Relaxed structures: Sb4Se3Te3

One point defect at a time was put into Sb4Se3Te3: Se vacancy (3-fold site); Sb vacancy (next to 2 Se and 4 Te); H interstitial. The perfect cell has 30 atoms. Its lattice was held, and the atoms relaxed.

Sb4Se3Te3 (P-1), relaxed in r2SCAN+D3(BJ) (VASP):
{"group": "P-1", "cell": {"a": 4.156, "b": 7.126, "c": 10.312, "alpha": 78.6, "beta": 90.0, "gamma": 90.0}, "sites": [["Sb", "2i", 0.0019, 0.3937, 0.8176], ["Sb", "2i", 0.4996, 0.1064, 0.2004], ["Se", "1e", 0.5, 0.5, 0], ["Se", "2i", 0.4988, 0.7297, 0.3308], ["Te", "1a", 0, 0, 0], ["Te", "2i", 0.0004, 0.2251, 0.3743]]}

A neutral Se vacancy (3-fold site) in Sb4Se3Te3 (P-1), 30-atom cell, relaxed in r2SCAN+D3(BJ) (VASP):
29
Lattice="7.1253 -4.1559 0.1214 -2.2102 4.1559 10.0721 -7.1253 -8.3118 -0.1214" pbc="T T T"
Te -0.02 -12.42 0.003
Se -3.568 -10.316 -0.008
Te -0.023 -8.292 0.016
Sb -4.673 -8.545 1.593
Sb 2.413 -4.216 1.861
Sb 2.145 -8.417 2.022
Sb -1.299 -6.175 1.995
Sb -1.237 -2.061 2.024
Sb -0.777 -10.235 2.234
Se 1.159 -6.222 3.34
Se 1.215 -2.117 3.313
Te -2.362 -8.338 3.7
Te -2.47 -4.117 3.743
Te 4.772 -4.073 3.82
Te -6.874 -4.166 6.2
Te 0.232 -4.133 6.34
Te 0.202 0.005 6.359
Se -3.401 -6.179 6.678
Se -3.424 -2.045 6.662
Se 3.729 -2.071 6.823
Sb -1.061 -6.211 8.045
Sb -4.609 -4.143 8.078
Sb -1.03 -2.066 8.062
Sb -1.023 2.109 8.123
Sb -4.67 -0.102 8.222
Sb 2.505 -0.191 8.279
Se -5.797 -2.045 9.993
Se 1.348 -2.058 10.063
Te -2.204 0.009 10.071

A neutral Se vacancy (3-fold site) in Sb4Se3Te3 (P-1), 30-atom cell, relaxed in PBE+D3(BJ) (VASP):
29
Lattice="7.1124 -4.1495 0.1039 -2.2259 4.1495 9.776 -7.1124 -8.299 -0.1039" pbc="T T T"
Te -0.03 -12.401 0.017
Se -3.538 -10.298 0.001
Te 0.003 -4.144 0.001
Se 3.537 -6.257 0.052
Sb -4.659 -8.451 1.649
Sb 2.425 -4.19 1.868
Sb 2.214 -8.431 1.97
Sb -1.264 -6.196 1.982
Sb -1.241 -2.076 1.979
Sb -0.807 -10.275 2.181
Se 1.189 -6.234 3.349
Se 1.22 -2.106 3.328
Te -2.386 -8.336 3.702
Te -2.502 -4.138 3.731
Te 4.758 -4.07 3.807
Te -6.897 -4.16 5.921
Te 0.187 -4.13 6.023
Te 0.2 0.047 6.049
Se -3.457 -6.222 6.414
Se -3.443 -2.029 6.358
Se 3.675 -2.068 6.522
Sb -1.049 -6.207 7.776
Sb -4.635 -4.125 7.838
Sb -1.051 -2.064 7.766
Sb -4.658 -0.026 7.91
Sb -1.006 2.105 7.853
Sb 2.466 -0.115 8.002
Se -5.809 -2.065 9.718
Te -2.25 -4.12 9.763

A neutral Sb vacancy (next to 2 Se and 4 Te) in Sb4Se3Te3 (P-1), 30-atom cell, relaxed in r2SCAN+D3(BJ) (VASP):
29
Lattice="7.1253 -4.1559 0.1214 -2.2102 4.1559 10.0721 -7.1253 -8.3118 -0.1214" pbc="T T T"
Te 0.063 -8.325 0.04
Se -3.537 -6.367 0.004
Se -3.492 -10.348 0.179
Sb -4.658 -8.282 1.717
Sb -1.162 -10.41 1.863
Sb -1.132 -6.226 1.918
Sb 2.367 -8.303 2.014
Sb 2.404 -4.055 1.959
Sb -1.156 -2.099 2.017
Se -5.887 -6.132 3.299
Se 1.21 -6.25 3.404
Se 1.163 -2.169 3.444
Te -2.354 -8.352 3.681
Te -2.369 -4.18 3.778
Te 4.774 -4.133 3.882
Te -6.867 -4.228 6.297
Te 0.148 -4.199 6.354
Te 0.074 0.145 6.429
Se -3.414 -6.335 6.603
Se -3.433 -2.091 6.689
Se 3.519 -2.076 6.811
Sb -1.075 -6.373 7.934
Sb -1.054 -2.003 7.946
Sb -4.651 -4.1 8.148
Sb 2.417 -0.09 8.156
Sb 2.489 -3.931 8.341
Se 1.366 -2.054 10.08
Te -2.158 0.078 10.063
Te -2.183 4.053 10.064

A neutral Sb vacancy (next to 2 Se and 4 Te) in Sb4Se3Te3 (P-1), 30-atom cell, relaxed in PBE+D3(BJ) (VASP):
29
Lattice="7.1124 -4.1495 0.1039 -2.2259 4.1495 9.776 -7.1124 -8.299 -0.1039" pbc="T T T"
Se -3.542 -6.281 0.02
Se -3.496 -10.357 0.08
Se 3.555 -6.195 0.064
Sb -1.179 -10.42 1.821
Sb -4.673 -8.29 1.769
Sb 2.387 -8.323 1.928
Sb -1.153 -6.204 1.908
Sb 2.387 -4.115 1.945
Sb -1.175 -2.062 2.015
Se -5.877 -6.188 3.297
Se 1.221 -6.218 3.418
Se 1.176 -2.094 3.451
Te -2.353 -8.345 3.694
Te -2.398 -4.164 3.77
Te 4.755 -4.107 3.889
Te -6.921 -4.256 5.969
Te 0.148 -4.168 6.012
Te 0.067 0.231 6.161
Se -3.448 -6.282 6.368
Se -3.445 -2.054 6.407
Se 3.517 -2.073 6.485
Sb -1.036 -6.334 7.692
Sb -1.03 -1.975 7.703
Sb -4.687 -4.203 7.901
Sb 2.422 -0.1 7.934
Sb 2.494 -4.036 7.964
Te -2.181 0.091 9.749
Te -2.168 4.033 9.721
Te -2.185 -4.145 9.767

A neutral H interstitial in Sb4Se3Te3 (P-1), 30-atom cell, relaxed in r2SCAN+D3(BJ) (VASP):
31
Lattice="7.1253 -4.1559 0.1214 -2.2102 4.1559 10.0721 -7.1253 -8.3118 -0.1214" pbc="T T T"
Se -3.515 -6.255 0.002
Te 0.062 -4.174 0.018
Sb -4.66 -8.289 1.774
Sb -1.112 -10.345 1.937
Sb 2.459 -8.376 1.858
Sb -1.174 -6.233 2.01
Sb 2.402 -4.201 2.026
Sb -1.146 -2.116 2.021
Se -5.878 -6.259 3.228
Se 1.251 -6.233 3.39
Se 1.227 -2.123 3.385
Te -2.37 -8.318 3.731
Te -2.4 -4.189 3.744
Te 4.789 -4.128 3.854
H -2.942 -1.229 5.488
Te -6.889 -4.204 6.205
Te 0.279 -4.172 6.338
Te 0.286 -0.013 6.31
Se -3.363 -6.3 6.717
Se -3.328 -2.058 6.724
Se 3.728 -2.112 6.823
Sb -0.992 2.042 8.04
Sb -0.93 -6.258 8.08
Sb -0.87 -2.081 8.063
Sb -4.668 -4.44 8.219
Sb 2.574 -0.069 8.3
Sb -4.599 0.054 8.261
Se -5.731 -6.225 9.931
Te -9.284 -4.184 9.948
Te -2.171 -4.158 10.057
Se 1.386 -2.117 10.094

A neutral H interstitial in Sb4Se3Te3 (P-1), 30-atom cell, relaxed in PBE+D3(BJ) (VASP):
31
Lattice="7.1124 -4.1495 0.1039 -2.2259 4.1495 9.776 -7.1124 -8.299 -0.1039" pbc="T T T"
Se -3.505 -6.257 -0.033
Te 0.061 -4.171 0.015
Se 3.598 -6.247 0.059
Sb -4.653 -8.304 1.796
Sb -4.654 -4.192 1.775
Sb -1.102 -10.313 1.882
Sb -1.174 -6.229 1.995
Sb 2.424 -4.185 1.958
Sb -1.153 -2.111 1.99
Se -5.857 -6.251 3.259
Se 1.256 -6.26 3.397
Se 1.25 -2.103 3.388
Te -2.364 -8.32 3.733
Te -2.386 -4.178 3.764
Te 4.785 -4.093 3.803
H -3.034 -1.222 5.224
Te -6.882 -4.186 5.925
Te 0.264 -4.166 6.035
Te 0.264 -0.007 5.997
Se -3.393 -6.283 6.419
Se -3.374 -2.101 6.502
Se 3.701 -2.107 6.503
Sb -0.952 -6.248 7.806
Sb -0.859 -2.069 7.795
Sb -1.002 2.039 7.756
Sb -4.693 -4.39 7.969
Sb 2.545 -0.059 7.997
Sb -4.614 0.019 7.981
Te -9.283 -4.183 9.664
Te -2.173 -4.13 9.755
Se 1.365 2.041 9.816
